Relaxed structures: InAlPSb

In InAlPSb, every Sb atom was replaced by As or Bi. Each began in the structure of InAlPSb, and the atoms and the lattice relaxed within its symmetry.

InAlPSb (P3m1), relaxed in WC (Quantum ESPRESSO):
{"group": "P3m1", "cell": {"a": 4.243, "c": 6.96}, "sites": [["Al", "1a", 0, 0, 0.4906], ["In", "1c", "2/3", "1/3", 0.0319], ["P", "1a", 0, 0, 0.1497], ["Sb", "1c", "2/3", "1/3", 0.6278]]}

InAlPSb (P3m1), relaxed in PBEsol+D3 (SIESTA):
{"group": "P3m1", "cell": {"a": 4.239, "c": 6.965}, "sites": [["Al", "1a", 0, 0, 0.4908], ["In", "1c", "2/3", "1/3", 0.031], ["P", "1a", 0, 0, 0.1496], ["Sb", "1c", "2/3", "1/3", 0.6286]]}

InAlPAs (P3m1), relaxed in WC (Quantum ESPRESSO):
{"group": "P3m1", "cell": {"a": 4.078, "c": 6.696}, "sites": [["Al", "1a", 0, 0, 0.5064], ["As", "1c", "2/3", "1/3", 0.6237], ["In", "1c", "2/3", "1/3", 0.0171], ["P", "1a", 0, 0, 0.1528]]}

InAlPBi (P3m1), relaxed in r2SCAN (VASP):
{"group": "P3m1", "cell": {"a": 4.323, "c": 7.098}, "sites": [["Al", "1a", 0, 0, 0.4844], ["Bi", "1c", "2/3", "1/3", 0.6284], ["In", "1c", "2/3", "1/3", 0.0372], ["P", "1a", 0, 0, 0.15]]}

InAlPBi (P3m1), relaxed in PBEsol (VASP):
{"group": "P3m1", "cell": {"a": 4.308, "c": 7.075}, "sites": [["Al", "1a", 0, 0, 0.4843], ["Bi", "1c", "2/3", "1/3", 0.6294], ["In", "1c", "2/3", "1/3", 0.0378], ["P", "1a", 0, 0, 0.1485]]}

InAlPBi (P3m1), relaxed in WC (Quantum ESPRESSO):
{"group": "P3m1", "cell": {"a": 4.308, "c": 7.074}, "sites": [["Al", "1a", 0, 0, 0.4843], ["Bi", "1c", "2/3", "1/3", 0.6294], ["In", "1c", "2/3", "1/3", 0.0376], ["P", "1a", 0, 0, 0.1486]]}

InAlPBi (P3m1), relaxed in PBEsol+D3 (SIESTA):
{"group": "P3m1", "cell": {"a": 4.303, "c": 7.074}, "sites": [["Al", "1a", 0, 0, 0.4846], ["Bi", "1c", "2/3", "1/3", 0.6302], ["In", "1c", "2/3", "1/3", 0.0369], ["P", "1a", 0, 0, 0.1483]]}

InAlPBi (P3m1), held on the lattice of InAlPSb, relaxed in r2SCAN (VASP):
{"group": "P3m1", "cell": {"a": 4.262, "c": 6.994}, "sites": [["Al", "1a", 0, 0, 0.4846], ["Bi", "1c", "2/3", "1/3", 0.6292], ["In", "1c", "2/3", "1/3", 0.0373], ["P", "1a", 0, 0, 0.149]]}

InAlPBi (P3m1), held on the lattice of InAlPSb, relaxed in PBEsol (VASP):
{"group": "P3m1", "cell": {"a": 4.248, "c": 6.967}, "sites": [["Al", "1a", 0, 0, 0.4844], ["Bi", "1c", "2/3", "1/3", 0.6302], ["In", "1c", "2/3", "1/3", 0.038], ["P", "1a", 0, 0, 0.1474]]}

InAlPBi (P3m1), held on the lattice of InAlPSb, relaxed in WC (Quantum ESPRESSO):
{"group": "P3m1", "cell": {"a": 4.244, "c": 6.959}, "sites": [["Al", "1a", 0, 0, 0.4844], ["Bi", "1c", "2/3", "1/3", 0.6302], ["In", "1c", "2/3", "1/3", 0.0379], ["P", "1a", 0, 0, 0.1475]]}
